Relaxed structures: NiTeSe

Films of NiTeSe with (11-20) faces were cut to different thicknesses. Each has the bulk's composition, and bare surfaces. The in-plane lattice was held at the bulk's, and all atoms relaxed.

The (11-20) surface of NiTeSe (P3m1), 5.6 Å film, relaxed in PBEsol (VASP):
9
Lattice="4.9058 0 0 0 6.4024 0 0 0 16.7078" pbc="T T F"
Se 3.896 1.103 6.478
Te 1.072 5.258 6.48
Ni 4.792 3.156 6.945
Ni 4.866 0.071 8.354
Te 1.588 2.052 8.354
Se 3.46 4.451 8.354
Ni 4.792 3.156 9.763
Se 3.896 1.103 10.23
Te 1.072 5.258 10.228
